Relaxed structures: In3GaSe3S

In In3GaSe3S, a fraction x of the Ga atoms was replaced by Al. Every composition used one cell of 16 atoms with 2 of these sites, and the atoms and the lattice relaxed.

In3GaSe3S (P1), relaxed in HSE06+D3 (VASP):
16
Lattice="-7.8302 0.0005 0.002 -3.9156 6.7977 0.0007 1.9598 -1.0639 -8.4226" pbc="T T T"
Ga -3.916 2.284 -8.388
Ga -0.001 2.284 -8.389
In -5.871 -1.038 -8.342
In -1.956 -1.038 -8.343
In -7.828 2.282 -5.741
In -3.913 2.281 -5.742
In -9.785 5.758 -5.572
In -5.87 5.758 -5.573
S -3.912 0.092 -4.474
S 0.003 0.092 -4.475
Se -5.87 3.418 -4.407
Se -1.955 3.418 -4.408
Se -5.874 1.222 -1.2
Se -1.958 1.221 -1.201
Se -7.833 4.434 -1.06
Se -3.918 4.433 -1.061

In3GaSe3S (P1), relaxed in rev-vdW-DF2 (VASP):
16
Lattice="-7.887 0.0002 -0.0018 -3.9437 6.8463 -0.001 1.9699 -1.0718 -8.2379" pbc="T T T"
In -5.917 -1.044 -8.19
In -1.974 -1.044 -8.189
In -7.888 2.296 -5.596
In -3.945 2.296 -5.595
In -9.86 5.8 -5.408
In -5.916 5.8 -5.407
S -3.945 0.097 -4.275
S -0.001 0.097 -4.274
Se -5.917 3.437 -4.218
Se -1.974 3.437 -4.217
Se -5.915 1.227 -1.274
Se -1.971 1.227 -1.273
Se -7.887 4.467 -1.137
Se -3.943 4.467 -1.136
Ga -5.916 3.371 -0.016
Ga -1.972 3.371 -0.015

In3GaSe3S (P1), relaxed in r2SCAN+D3(BJ) (VASP):
16
Lattice="-7.8177 0.0003 -0.0011 -3.9091 6.7877 0.0008 1.9534 -1.0643 -8.2773" pbc="T T T"
In -5.864 -1.036 -8.212
In -1.955 -1.036 -8.211
In -7.819 2.275 -5.64
In -3.91 2.274 -5.64
In -9.774 5.749 -5.448
In -5.865 5.749 -5.447
S -3.911 0.095 -4.334
S -0.002 0.095 -4.334
Se -5.865 3.405 -4.283
Se -1.956 3.405 -4.283
Se -5.863 1.218 -1.234
Se -1.954 1.218 -1.234
Se -7.817 4.43 -1.095
Se -3.908 4.43 -1.094
Ga -5.862 3.342 -0.001
Ga -1.953 3.342 0

In6AlGaSe6S2 (P1), relaxed in rev-vdW-DF2 (VASP):
16
Lattice="-7.8731 0.0003 -0.0021 -3.9369 6.8354 0.0023 1.9662 -1.0742 -8.2646" pbc="T T T"
In -5.917 -1.033 -8.173
In -1.959 -1.036 -8.178
Ga -0.001 2.28 -8.246
In -3.938 2.281 -5.709
In -7.876 2.3 -5.587
In -9.835 5.78 -5.385
In -5.916 5.781 -5.391
S -3.937 0.116 -4.287
S -0.004 0.095 -4.28
Se -5.881 3.411 -4.235
Se -1.997 3.408 -4.232
Se -5.905 1.203 -1.275
Se -1.966 1.227 -1.264
Se -7.884 4.475 -1.137
Se -3.925 4.477 -1.131
Al -5.905 3.371 -0.15

In6AlGaSe6S2 (P1), relaxed in r2SCAN+D3(BJ) (VASP):
16
Lattice="-7.8112 0.0003 -0.0019 -3.9058 6.7819 0.0004 1.9509 -1.0633 -8.3132" pbc="T T T"
Ga 0.001 2.262 -8.28
In -5.867 -1.025 -8.21
In -1.947 -1.026 -8.214
In -3.907 2.265 -5.749
In -7.814 2.284 -5.641
In -9.757 5.739 -5.442
In -5.871 5.74 -5.447
S -3.907 0.114 -4.354
S -0.004 0.096 -4.353
Se -5.839 3.391 -4.31
Se -1.977 3.389 -4.307
Se -5.859 1.196 -1.237
Se -1.951 1.217 -1.223
Se -7.821 4.436 -1.093
Se -3.892 4.437 -1.088
Al -5.858 3.343 -0.126

In3AlSe3S (P1), relaxed in HSE06+D3 (VASP):
16
Lattice="-7.8073 0.0007 -0.0022 -3.9042 6.7793 0.003 1.9496 -1.0662 -8.475" pbc="T T T"
In -5.857 -1.017 -8.33
In -1.953 -1.018 -8.329
In -7.81 2.273 -5.838
In -3.906 2.272 -5.837
In -9.762 5.726 -5.553
In -5.858 5.725 -5.552
S -3.906 0.105 -4.496
S -0.003 0.104 -4.495
Se -5.858 3.376 -4.441
Se -1.955 3.376 -4.44
Se -5.854 1.204 -1.198
Se -1.951 1.204 -1.197
Se -7.807 4.443 -1.058
Se -3.903 4.443 -1.057
Al -5.855 3.336 -0.056
Al -1.952 3.336 -0.055

In3AlSe3S (P1), relaxed in rev-vdW-DF2 (VASP):
16
Lattice="-7.8562 0.0005 -0.0029 -3.9285 6.8242 0.0057 1.9611 -1.0768 -8.2904" pbc="T T T"
In -5.893 -1.022 -8.158
In -1.965 -1.023 -8.156
In -7.86 2.284 -5.706
In -3.931 2.284 -5.705
In -9.824 5.758 -5.363
In -5.896 5.758 -5.362
S -3.932 0.115 -4.293
S -0.004 0.115 -4.292
Se -5.896 3.379 -4.25
Se -1.968 3.379 -4.248
Se -5.89 1.203 -1.266
Se -1.962 1.203 -1.264
Se -7.855 4.485 -1.132
Se -3.927 4.485 -1.131
Al -5.891 3.358 -0.121
Al -1.963 3.358 -0.12

In3AlSe3S (P1), relaxed in r2SCAN+D3(BJ) (VASP):
16
Lattice="-7.8015 0.0001 -0.0009 -3.9008 6.7743 0.0015 1.9495 -1.0626 -8.3358" pbc="T T T"
In -5.851 -1.011 -8.194
In -1.951 -1.011 -8.193
In -7.803 2.272 -5.745
In -3.902 2.272 -5.744
In -9.753 5.722 -5.421
In -5.852 5.722 -5.421
S -3.902 0.115 -4.361
S -0.001 0.115 -4.36
Se -5.853 3.366 -4.32
Se -1.952 3.366 -4.32
Se -5.851 1.194 -1.226
Se -1.95 1.194 -1.225
Se -7.801 4.446 -1.09
Se -3.9 4.446 -1.09
Al -5.851 3.333 -0.102
Al -1.95 3.333 -0.101
